Relaxed structures: SrTiO3

The amount of Ce in SrTiO3 was varied, by putting it in place of one Sr atom in cells of 40 and 20 atoms. In each cell the atoms and the lattice relaxed.

SrTiO3 (Pm-3m), relaxed in PBEsol (our DFT code):
{"group": "Pm-3m", "cell": {"a": 3.891}, "sites": [["O", "3c", 0, 0.5, 0.5], ["Sr", "1a", 0, 0, 0], ["Ti", "1b", 0.5, 0.5, 0.5]]}

Ce substituting for Sr in SrTiO3 (Pm-3m), 12.5% Ce, spin-polarized, relaxed in PBEsol (our DFT code):
{"group": "Pm-3m", "cell": {"a": 7.78}, "sites": [["Ce", "1a", 0, 0, 0], ["O", "12i", 0, 0.2446, 0.2446], ["O", "12j", 0.2484, 0.2484, 0.5], ["Sr", "1b", 0.5, 0.5, 0.5], ["Sr", "3c", 0, 0.5, 0.5], ["Sr", "3d", 0, 0, 0.5], ["Ti", "8g", 0.25, 0.25, 0.25]]}

Ce substituting for Sr in SrTiO3 (Pm-3m), 12.5% Ce, spin-polarized, relaxed in r2SCAN (VASP):
{"group": "Pm-3m", "cell": {"a": 7.828}, "sites": [["Ce", "1a", 0, 0, 0], ["O", "12i", 0, 0.2451, 0.2451], ["O", "12j", 0.2487, 0.2487, 0.5], ["Sr", "1b", 0.5, 0.5, 0.5], ["Sr", "3c", 0, 0.5, 0.5], ["Sr", "3d", 0, 0, 0.5], ["Ti", "8g", 0.2502, 0.2502, 0.2502]]}
